Relaxed structures: TaMoSe4

Sheets with different numbers of (001) layers were taken from layered TaMoSe4, stacked as in the bulk. Indices refer to the conventional cell of the ordered crystal (Pm). On the hexagonal axes of the simpler crystal in which Mo and Ta aren't told apart, (001) is of the type {0001}. Each sheet stands free in vacuum, and its atoms and in-plane lattice relaxed.

TaMoSe4 (Pm), relaxed in r2SCAN+D3(BJ):
{"group": "Pm", "cell": {"a": 5.871, "b": 3.385, "c": 6.67, "beta": 107.29}, "sites": [["Mo", "1b", 0.1638, 0.5, 0.0003], ["Se", "1a", 0.2441, 0, 0.7445], ["Se", "1a", 0.4165, 0, 0.2561], ["Se", "1b", 0.7474, 0.5, 0.7385], ["Se", "1b", 0.9244, 0.5, 0.2618], ["Ta", "1a", 0.6711, 0, 0.0008]]}

TaMoSe4 (Pm), relaxed in rVV10:
{"group": "Pm", "cell": {"a": 5.962, "b": 3.435, "c": 6.732, "beta": 107.37}, "sites": [["Mo", "1b", 0.1654, 0.5, 0.0004], ["Se", "1a", 0.243, 0, 0.7408], ["Se", "1a", 0.4177, 0, 0.2598], ["Se", "1b", 0.7471, 0.5, 0.7364], ["Se", "1b", 0.9251, 0.5, 0.2637], ["Ta", "1a", 0.6691, 0, 0.0008]]}

A sheet of TaMoSe4 (Pm), 1 layer, relaxed in r2SCAN+D3(BJ):
6
Lattice="3.3925 0 0 0 5.8807 0 0 0 16.3883" pbc="T T F"
Se 1.696 4.916 6.528
Se 0 1.94 6.558
Mo 1.696 0.966 8.192
Ta 0 3.944 8.192
Se 0 1.94 9.827
Se 1.696 4.916 9.856

A sheet of TaMoSe4 (Pm), 1 layer, relaxed in rVV10:
6
Lattice="3.4349 0 0 0 5.9571 0 0 0 16.3883" pbc="T T F"
Se 0 1.965 6.519
Se 1.717 4.981 6.501
Mo 1.717 0.989 8.192
Ta 0 3.983 8.192
Se 0 1.965 9.866
Se 1.717 4.981 9.884

A sheet of TaMoSe4 (Pm), 2 layers, relaxed in r2SCAN+D3(BJ):
12
Lattice="3.3876 0 0 0 5.876 0 0 0 22.813" pbc="T T F"
Se 1.694 4.905 6.544
Se 0 1.927 6.58
Mo 1.694 0.954 8.22
Ta 0 3.931 8.211
Se 0 1.933 9.844
Se 1.694 4.899 9.875
Se 1.694 1.025 12.935
Se 0 3.932 12.965
Ta 0 0.057 14.595
Mo 1.694 2.955 14.59
Se 0 3.929 16.23
Se 1.694 1.029 16.266

A sheet of TaMoSe4 (Pm), 2 layers, relaxed in rVV10:
12
Lattice="3.434 0 0 0 5.9577 0 0 0 22.813" pbc="T T F"
Se 0 1.963 6.513
Se 1.717 4.984 6.486
Mo 1.717 0.986 8.191
Ta 0 3.985 8.181
Se 0 1.969 9.854
Se 1.717 4.977 9.875
Se 1.717 1.031 12.936
Se 0 3.977 12.955
Ta 0 0.036 14.625
Mo 1.717 2.997 14.619
Se 1.717 1.035 16.323
Se 0 3.973 16.298

A sheet of TaMoSe4 (Pm), 3 layers, relaxed in r2SCAN+D3(BJ):
18
Lattice="3.3866 0 0 0 5.874 0 0 0 29.2376" pbc="T T F"
Se 0 1.931 6.606
Se 1.693 4.908 6.57
Mo 1.693 0.959 8.247
Ta 0 3.935 8.238
Se 0 1.937 9.87
Se 1.693 4.902 9.902
Se 1.693 1.019 12.954
Se 0 3.921 12.988
Ta 0 0.047 14.615
Mo 1.693 2.945 14.617
Se 0 3.922 16.247
Se 1.693 1.017 16.282
Se 1.693 2.999 19.333
Se 0 0.032 19.364
Ta 0 2.032 20.993
Mo 1.693 4.928 20.988
Se 0 0.028 22.628
Se 1.693 3.003 22.666

A sheet of TaMoSe4 (Pm), 3 layers, relaxed in rVV10:
18
Lattice="3.4343 0 0 0 5.9584 0 0 0 29.2376" pbc="T T F"
Se 0 1.967 6.508
Se 1.717 4.988 6.481
Mo 1.717 0.989 8.187
Ta 0 3.99 8.177
Se 0 1.974 9.848
Se 1.717 4.981 9.871
Se 1.717 1.035 12.924
Se 0 3.978 12.95
Ta 0 0.039 14.615
Mo 1.717 2.996 14.618
Se 1.717 1.033 16.313
Se 0 3.979 16.286
Se 0 0.023 19.385
Se 1.717 3.034 19.364
Mo 1.717 4.999 21.047
Ta 0 2.04 21.053
Se 0 0.018 22.726
Se 1.717 3.038 22.754
